Relaxed structures: Ga2AlN2P

In Ga2AlN2P, one Ga atom in 8 (site 2 of 4) was replaced by Si, Zn or Cd. All runs used one cell of 24 atoms, in which the atoms and the lattice relaxed.

Ga2AlN2P (Cm), relaxed in PBE (VASP):
{"group": "Cm", "cell": {"a": 17.796, "b": 3.421, "c": 5.982, "beta": 109.04}, "sites": [["Al", "2a", 0.1746, 0.5, 0.0595], ["Al", "2a", 0.4949, 0, 0.4572], ["Ga", "2a", 0.1589, 0, 0.4691], ["Ga", "2a", 0.3374, 0.5, 0.5058], ["Ga", "2a", 0.344, 0, 0.0054], ["Ga", "2a", 0.4903, 0.5, 0.0124], ["N", "2a", 0.034, 0, 0.3657], ["N", "2a", 0.2105, 0.5, 0.3876], ["N", "2a", 0.3746, 0.5, 0.8723], ["N", "2a", 0.3791, 0, 0.3739], ["P", "2a", 0.0413, 0.5, 0.8671], ["P", "2a", 0.2105, 0, 0.8739]]}

Si substituting for Ga (site 2 of 4) in Ga2AlN2P (Cm), 1 in 8, relaxed in PBE (VASP):
24
Lattice="0.0075 6.7813 0.0012 2.0318 3.3918 -5.5621 -9.3622 1.6856 -0.0805" pbc="T T T"
Ga 1.864 3.384 -5.505
Ga 1.879 6.785 -5.509
Al -4.269 6.732 -5.193
Al -4.276 10.212 -5.213
N -0.765 5.045 -3.575
N -7.49 8.473 -3.62
N -0.791 8.527 -3.596
N -4.8 3.542 -3.452
N -7.335 5.068 -3.532
N -4.832 6.617 -3.445
Al 1.102 5.09 -3.058
Al 1.08 8.474 -3.061
Si -5.555 5.07 -2.98
Ga -5.559 8.477 -2.914
Ga -1.74 6.777 -2.808
Ga -1.47 3.398 -2.703
P -8.291 3.371 -0.843
N -1.982 3.396 -0.778
P -8.282 6.776 -0.847
P -5.196 5.076 -0.665
N -1.975 6.771 -0.744
P -5.086 1.693 -0.625
Ga -2.851 1.675 -0.071
Ga -2.914 5.105 -0.1

Zn substituting for Ga (site 2 of 4) in Ga2AlN2P (Cm), 1 in 8, relaxed in PBE (VASP):
24
Lattice="-0.0005 6.6282 -0.0003 2.044 3.3142 -5.7249 -9.0303 1.6577 0.0588" pbc="T T T"
Ga -0.794 4.971 -5.651
Ga -0.82 8.285 -5.656
Ga 1.779 3.314 -5.615
Ga 1.808 6.629 -5.607
Al -3.946 6.677 -5.299
Al -3.938 9.894 -5.296
N -7.213 4.975 -3.611
N -0.92 4.98 -3.553
N -7.112 8.285 -3.571
N -0.899 8.275 -3.558
N -3.899 3.256 -3.469
N -3.91 6.686 -3.474
Zn -5.09 4.973 -3.089
Al 0.991 4.963 -3.112
Al 0.998 8.295 -3.116
Ga -5.011 8.285 -2.993
Ga -1.936 3.301 -2.822
Ga -1.952 6.64 -2.826
P -4.944 4.969 -0.795
P -4.962 1.659 -0.688
P -7.985 3.309 -0.711
N -1.993 3.312 -0.698
P -7.982 6.636 -0.707
N -2.012 6.629 -0.724

Cd substituting for Ga (site 2 of 4) in Ga2AlN2P (Cm), 1 in 8, relaxed in PBE (VASP):
24
Lattice="-0.0001 6.6801 -0.0004 2.061 3.3403 -5.7369 -9.1575 1.6702 0.0413" pbc="T T T"
Ga -0.812 5.013 -5.668
Ga -0.801 8.345 -5.657
Ga 1.764 10.025 -5.662
Ga 1.825 6.677 -5.6
Al -3.995 6.748 -5.334
Al -3.983 9.954 -5.327
N -7.5 5.017 -3.679
N -0.963 5.03 -3.558
N -7.254 8.348 -3.584
N -0.916 8.326 -3.555
N -3.873 3.207 -3.507
N -3.898 6.813 -3.519
Cd -5.272 5.01 -3.162
Al 0.942 5.02 -3.115
Al 0.965 8.344 -3.117
Ga -5.011 8.351 -2.985
Ga -1.946 3.314 -2.838
Ga -1.984 6.702 -2.85
P -5.021 1.673 -0.678
P -8.089 3.339 -0.709
N -2.001 3.333 -0.694
P -4.953 5.008 -0.75
P -8.09 6.683 -0.702
N -2.045 6.686 -0.747
